Relaxed structures: Pt2Cu3Al4

In Pt2Cu3Al4, one Cu atom in 12 (next to 5 Al, 2 Cu and 3 Pt) was replaced by Co, Zn or Pd. All runs used one cell of 36 atoms, in which the atoms and the lattice relaxed.

Pt2Cu3Al4 (P2/m), relaxed in r2SCAN:
{"group": "P2/m", "cell": {"a": 5.075, "b": 4.065, "c": 6.812, "beta": 93.19}, "sites": [["Al", "2m", 0.2056, 0, 0.1828], ["Al", "2n", 0.2383, 0.5, 0.648], ["Cu", "1g", 0.5, 0, 0.5], ["Cu", "2m", 0.3154, 0, 0.849], ["Pt", "1b", 0, 0.5, 0], ["Pt", "1c", 0, 0, 0.5]]}

Pt2Cu3Al4 (P2/m), relaxed in PBEsol:
{"group": "P2/m", "cell": {"a": 5.058, "b": 4.031, "c": 6.817, "beta": 93.25}, "sites": [["Al", "2m", 0.2107, 0, 0.1849], ["Al", "2n", 0.2447, 0.5, 0.6481], ["Cu", "1g", 0.5, 0, 0.5], ["Cu", "2m", 0.3107, 0, 0.8503], ["Pt", "1b", 0, 0.5, 0], ["Pt", "1c", 0, 0, 0.5]]}

Pt2Cu3Al4 (P2/m), relaxed in HSE06:
{"group": "P2/m", "cell": {"a": 5.095, "b": 4.114, "c": 6.838, "beta": 93.89}, "sites": [["Al", "2m", 0.2006, 0, 0.1826], ["Al", "2n", 0.2209, 0.5, 0.6528], ["Cu", "1g", 0.5, 0, 0.5], ["Cu", "2m", 0.3174, 0, 0.8499], ["Pt", "1b", 0, 0.5, 0], ["Pt", "1c", 0, 0, 0.5]]}

Pt2Cu3Al4 (P2/m), relaxed in HISS:
{"group": "P2/m", "cell": {"a": 5.058, "b": 4.139, "c": 6.969, "beta": 94.86}, "sites": [["Al", "2m", 0.1968, 0, 0.1821], ["Al", "2n", 0.1765, 0.5, 0.6686], ["Cu", "1g", 0.5, 0, 0.5], ["Cu", "2m", 0.3185, 0, 0.8515], ["Pt", "1b", 0, 0.5, 0], ["Pt", "1c", 0, 0, 0.5]]}

Co substituting for Cu (next to 5 Al, 2 Cu and 3 Pt) in Pt2Cu3Al4 (P2/m), 1 in 12, relaxed in r2SCAN:
36
Lattice="-4.854 0 6.648 5.2539 0 6.9719 -5.054 8.115 -0.162" pbc="T T T"
Al -3.84 6.056 2.251
Cu -2.442 4.069 3.328
Pt 0.103 0 3.383
Pt 0.078 4.105 3.451
Al -6.15 6.088 4.19
Al -1.096 2.027 4.352
Al -1.129 6.132 4.466
Al -3.903 0 5.431
Al 1.343 0 5.54
Al -3.843 4.044 5.455
Cu -6.476 4.073 5.591
Al 1.211 4.071 5.617
Cu -1.421 0 5.709
Cu -1.422 4.042 5.753
Co 3.699 0 5.862
Pt -4.835 6.109 6.613
Pt -4.854 2.053 6.689
Pt 0.219 2.006 6.775
Pt 0.2 6.062 6.851
Cu -3.219 0 7.718
Cu -3.207 4.068 7.732
Cu 1.815 0 7.868
Cu 1.847 4.047 7.894
Al -5.829 4.125 7.88
Al -0.796 0 7.991
Al -0.775 3.99 8.042
Al 4.225 0 8.143
Al -3.64 2.059 9.061
Al -3.563 6.087 9.086
Al 1.491 2.028 9.248
Cu -2.217 0 10.074
Cu -2.242 4.046 10.138
Pt 0.299 0 10.173
Cu 2.825 0 10.297
Pt 0.278 4.01 10.261
Al -0.929 1.983 11.276

Co substituting for Cu (next to 5 Al, 2 Cu and 3 Pt) in Pt2Cu3Al4 (P2/m), 1 in 12, relaxed in PBEsol:
36
Lattice="-4.8354 0 6.635 5.242 0 6.9643 -5.0387 8.0653 -0.1646" pbc="T T T"
Al -3.789 6.022 2.252
Cu -2.42 0 3.324
Cu -2.428 4.048 3.323
Pt 0.103 0 3.38
Pt 0.085 4.082 3.442
Al -6.151 6.048 4.177
Al -1.112 2.017 4.342
Al -1.156 6.093 4.451
Al -3.874 0 5.41
Al -3.804 4.01 5.433
Al 1.354 0 5.526
Cu -6.428 4.047 5.583
Al 1.235 4.055 5.598
Cu -1.399 0 5.701
Cu -1.389 4.019 5.748
Co 3.705 0 5.862
Pt -4.814 6.07 6.596
Pt -4.839 2.042 6.679
Pt 0.225 1.995 6.76
Pt 0.2 6.023 6.844
Cu -3.23 0 7.698
Cu -3.22 4.049 7.714
Cu 1.788 0 7.852
Cu 1.819 4.016 7.879
Al -5.833 4.105 7.875
Al -0.812 0 7.983
Al -0.794 3.96 8.039
Al 4.192 0 8.147
Al -3.586 2.044 9.052
Al -3.509 6.053 9.078
Al 1.53 2.012 9.243
Cu -2.207 0 10.052
Cu -2.225 4.018 10.123
Pt 0.302 0 10.155
Pt 0.288 3.984 10.241
Al -0.953 1.972 11.25

Co substituting for Cu (next to 5 Al, 2 Cu and 3 Pt) in Pt2Cu3Al4 (P2/m), 1 in 12, relaxed in HSE06:
36
Lattice="-4.8588 0 6.6638 5.2977 0 7.0167 -5.0782 8.1527 -0.1764" pbc="T T T"
Al -3.93 6.065 2.23
Cu -2.416 0 3.331
Cu -2.456 4.077 3.339
Pt 0.134 0 3.389
Pt 0.072 4.146 3.475
Al -6.105 6.121 4.202
Al -1.027 2.031 4.379
Al -1.086 6.176 4.527
Al -3.923 0 5.447
Al -3.865 4.068 5.467
Al 1.406 0 5.557
Cu -6.5 4.105 5.605
Al 1.213 4.085 5.643
Cu -1.401 0 5.734
Cu -1.422 4.048 5.781
Co 3.754 0 5.885
Pt -4.839 6.144 6.62
Pt -4.865 2.07 6.705
Pt 0.239 2.008 6.796
Pt 0.213 6.083 6.881
Cu -3.2 0 7.742
Cu -3.213 4.09 7.751
Cu 1.856 0 7.901
Cu 1.865 4.063 7.928
Al -5.833 4.162 7.905
Al -0.747 0 8.026
Al -0.755 3.991 8.081
Al 4.282 0 8.169
Al -3.711 2.088 9.071
Al -3.604 6.116 9.103
Al 1.474 2.036 9.279
Cu -2.181 0 10.104
Pt 0.346 0 10.22
Cu -2.237 4.075 10.179
Pt 0.291 4.007 10.315
Al -0.867 1.977 11.367

Zn substituting for Cu (next to 5 Al, 2 Cu and 3 Pt) in Pt2Cu3Al4 (P2/m), 1 in 12, relaxed in r2SCAN:
36
Lattice="-4.9197 0 6.7049 5.2514 0 6.979 -5.0855 8.1276 -0.1371" pbc="T T T"
Al -3.804 6.112 2.296
Cu -2.454 4.048 3.344
Pt -4.991 4.095 3.254
Cu -2.449 0 3.361
Pt 0.1 0 3.455
Cu 2.632 0 3.533
Al -6.163 6.094 4.293
Al -1.06 6.055 4.333
Al -1.077 2.034 4.43
Al -3.857 0 5.479
Al -3.919 4.061 5.466
Cu -6.563 4.052 5.62
Al 1.166 4.066 5.603
Al 1.082 0 5.675
Cu -1.466 0 5.792
Cu -1.477 4.076 5.757
Zn 3.573 0 5.944
Pt -4.944 2.004 6.666
Pt -4.937 6.073 6.729
Pt 0.142 6.124 6.803
Pt 0.148 2.055 6.866
Cu -3.279 0 7.78
Cu -3.306 4.05 7.766
Cu 1.823 0 7.936
Al -5.953 4.013 7.916
Cu 1.779 4.078 7.904
Al -0.836 0 8.088
Al -0.867 4.114 8.053
Al 4.278 0 8.268
Al -3.639 2.015 9.138
Al -3.664 6.089 9.13
Al 1.421 2.039 9.267
Pt -4.825 4.033 10.096
Cu -2.288 4.08 10.186
Pt 0.261 0 10.284
Al -0.894 2.073 11.175

Zn substituting for Cu (next to 5 Al, 2 Cu and 3 Pt) in Pt2Cu3Al4 (P2/m), 1 in 12, relaxed in PBEsol:
36
Lattice="-4.9085 0 6.7027 5.2441 0 6.9803 -5.0763 8.0497 -0.1388" pbc="T T T"
Al -3.736 6.055 2.31
Pt -4.98 4.062 3.25
Cu -2.447 4.004 3.347
Cu -2.442 0 3.357
Pt 0.103 0 3.449
Cu 2.631 0 3.544
Al -6.193 6.038 4.286
Al -1.092 5.996 4.322
Al -1.116 2.012 4.424
Al -3.821 0 5.46
Al -3.883 4.025 5.451
Cu -6.524 4.011 5.625
Al 1.194 4.025 5.59
Al 1.108 0 5.659
Cu -1.437 0 5.8
Cu -1.447 4.038 5.764
Zn 3.589 0 5.953
Pt -4.93 1.984 6.661
Pt -4.929 6.013 6.731
Pt 0.146 6.066 6.8
Pt 0.148 2.036 6.869
Cu -3.305 0 7.768
Cu -3.327 4.002 7.757
Cu 1.792 0 7.928
Al -5.972 3.966 7.927
Cu 1.749 4.047 7.896
Al -0.87 0 8.102
Al -0.896 4.084 8.066
Al 4.239 0 8.28
Al -3.614 6.027 9.13
Al -3.568 1.994 9.152
Al 1.462 2.023 9.269
Pt -4.812 3.988 10.091
Cu -2.279 4.046 10.188
Pt 0.267 0 10.279
Al -0.924 2.053 11.163

Zn substituting for Cu (next to 5 Al, 2 Cu and 3 Pt) in Pt2Cu3Al4 (P2/m), 1 in 12, relaxed in HSE06:
36
Lattice="-4.8741 0 6.7615 5.3119 0 7.1181 -5.093 8.2402 -0.1783" pbc="T T T"
Al -0.939 0 1.304
Al -4.007 6.203 2.189
Pt -4.959 4.149 3.265
Cu -2.437 0 3.385
Cu -2.422 4.115 3.376
Pt 0.115 0 3.513
Cu 2.652 0 3.591
Al -5.968 6.172 4.388
Al -0.833 6.131 4.492
Al -0.875 2.068 4.566
Al -3.858 0 5.523
Al -3.91 4.117 5.522
Cu -6.539 4.109 5.666
Al 1.183 4.123 5.701
Al 1.1 0 5.76
Cu -1.446 4.131 5.844
Cu -1.445 0 5.868
Zn 3.607 0 6.065
Pt -4.901 2.029 6.734
Pt -4.901 6.159 6.782
Pt 0.192 6.211 6.913
Pt 0.192 2.081 6.96
Cu -3.204 0 7.846
Cu -3.22 4.109 7.841
Cu 1.898 0 8.045
Al -5.851 4.075 7.985
Cu 1.873 4.132 8.019
Al -0.745 0 8.19
Al -0.758 4.165 8.164
Al -3.788 2.037 9.129
Al -3.763 6.177 9.138
Al 1.33 2.063 9.316
Pt -4.74 4.091 10.205
Cu -2.203 4.125 10.316
Pt 0.326 0 10.428
Al -0.614 2.109 11.431

Pd substituting for Cu (next to 5 Al, 2 Cu and 3 Pt) in Pt2Cu3Al4 (P2/m), 1 in 12, relaxed in r2SCAN:
36
Lattice="-4.8833 0 6.6698 5.2818 0 6.9923 -5.0826 8.1249 -0.1612" pbc="T T T"
Al -3.774 6.083 2.286
Pt -4.976 4.064 3.28
Cu -2.435 4.056 3.343
Pt 0.086 0 3.387
Pt 0.107 4.061 3.442
Al -6.161 6.094 4.236
Al -1.123 6.103 4.342
Al -1.078 2.031 4.397
Al -3.925 0 5.429
Al -3.852 4.039 5.465
Al 1.154 0 5.588
Cu -6.489 4.034 5.601
Al 1.231 4.085 5.626
Cu -1.478 0 5.731
Cu -1.406 4.091 5.762
Pd 3.587 0 5.9
Pt -4.867 6.086 6.666
Pt 0.215 2.039 6.827
Pt -4.81 2.059 6.75
Pt 0.272 6.066 6.911
Cu -3.266 0 7.726
Cu -3.231 4.086 7.76
Cu 1.78 0 7.923
Cu 1.852 4.039 7.921
Al -5.88 4.083 7.907
Al -0.83 0 8.004
Al -0.797 4.041 8.068
Al 4.239 0 8.215
Al -3.575 2.042 9.117
Al -3.585 6.086 9.134
Al 1.498 2.039 9.296
Cu -2.262 0 10.069
Pt 0.289 0 10.189
Cu -2.236 4.069 10.174
Cu 2.829 0 10.338
Al -0.923 2.022 11.173

Pd substituting for Cu (next to 5 Al, 2 Cu and 3 Pt) in Pt2Cu3Al4 (P2/m), 1 in 12, relaxed in PBEsol:
36
Lattice="-4.8576 0 6.6535 5.2768 0 6.9919 -5.0672 8.0739 -0.1692" pbc="T T T"
Al -3.734 6.045 2.274
Cu -2.439 0 3.345
Pt -4.955 4.038 3.268
Cu -2.422 4.03 3.334
Pt 0.09 0 3.386
Pt 0.113 4.036 3.437
Al -6.167 6.053 4.221
Al -1.144 6.064 4.327
Al -1.1 2.021 4.39
Al -3.885 0 5.41
Al -3.808 4.01 5.44
Al 1.186 0 5.57
Cu -6.437 4.004 5.591
Al 1.26 4.064 5.61
Cu -1.443 0 5.73
Cu -1.37 4.07 5.76
Pd 3.612 0 5.905
Pt -4.845 6.049 6.644
Pt -4.791 2.046 6.734
Pt 0.223 2.025 6.814
Pt 0.276 6.028 6.904
Cu -3.259 0 7.708
Cu -3.23 4.063 7.737
Cu 1.77 0 7.904
Cu 1.837 4.011 7.907
Al -5.871 4.064 7.898
Al -0.832 0 8.005
Al -0.803 4.01 8.068
Al 4.22 0 8.226
Al -3.524 2.029 9.097
Al -3.525 6.05 9.12
Al 1.542 2.024 9.29
Cu -2.24 0 10.059
Pt 0.307 0 10.176
Cu -2.212 4.044 10.156
Al -0.935 2.01 11.15

Pd substituting for Cu (next to 5 Al, 2 Cu and 3 Pt) in Pt2Cu3Al4 (P2/m), 1 in 12, relaxed in HSE06:
36
Lattice="-4.8888 0 6.6868 5.3235 0 7.0363 -5.1061 8.1699 -0.1747" pbc="T T T"
Al -3.852 6.115 2.267
Pt -4.992 4.084 3.293
Pt 0.095 0 3.397
Cu -2.438 4.083 3.355
Pt 0.114 4.086 3.467
Al -6.127 6.131 4.249
Al -1.021 2.039 4.424
Al -1.048 6.141 4.408
Al -3.938 0 5.436
Al -3.87 4.064 5.483
Al 1.187 0 5.602
Cu -6.513 4.07 5.623
Al 1.237 4.106 5.658
Cu -1.466 0 5.754
Cu -1.407 4.099 5.798
Pd 3.63 0 5.933
Pt -4.872 6.127 6.678
Pt -4.837 2.072 6.752
Pt 0.234 2.043 6.852
Pt 0.27 6.098 6.927
Cu -3.26 0 7.743
Cu -3.219 4.1 7.782
Al -5.865 4.116 7.936
Al -0.801 0 8.039
Cu 1.813 0 7.951
Cu 1.887 4.07 7.957
Al -0.759 4.054 8.111
Al 4.292 0 8.253
Al -3.635 2.055 9.128
Al -3.643 6.115 9.141
Al 1.464 2.055 9.316
Cu -2.244 0 10.108
Pt 0.319 0 10.228
Cu -2.221 4.087 10.217
Cu 2.869 0 10.384
Al -0.831 2.029 11.269

Pd substituting for Cu (next to 5 Al, 2 Cu and 3 Pt) in Pt2Cu3Al4 (P2/m), 1 in 12, relaxed in HISS:
36
Lattice="-4.785 0 6.722 5.3497 0 7.1746 -5.0673 8.2873 -0.2263" pbc="T T T"
Al -4.037 6.207 2.14
Pt -4.936 4.152 3.276
Cu -2.392 0 3.364
Pt 0.132 0 3.447
Cu -2.398 4.126 3.364
Pt 0.132 4.135 3.502
Al -5.807 6.229 4.375
Al -0.739 2.059 4.602
Al -0.738 6.229 4.619
Al -3.847 0 5.478
Al -3.825 4.16 5.511
Cu -6.43 4.146 5.628
Al 1.222 0 5.703
Al 1.242 4.127 5.737
Cu -1.388 0 5.831
Cu -1.363 4.141 5.854
Pd 3.655 0 6.042
Pt -4.715 2.099 6.744
Pt -4.787 6.218 6.717
Pt 0.28 2.069 6.943
Pt 0.352 6.188 6.971
Cu -3.138 0 7.816
Cu -3.116 4.146 7.836
Al -5.72 4.144 7.954
Al -0.674 0 8.142
Cu 1.899 0 8.081
Cu 1.951 4.141 8.062
Al -0.652 4.144 8.181
Al 4.39 0 8.374
Al -3.754 2.08 9.089
Al -3.801 6.194 9.076
Al 1.266 2.093 9.302
Cu -2.118 0 10.228
Cu -2.115 4.162 10.312
Pt 0.432 0 10.376
Al -0.456 2.058 11.567
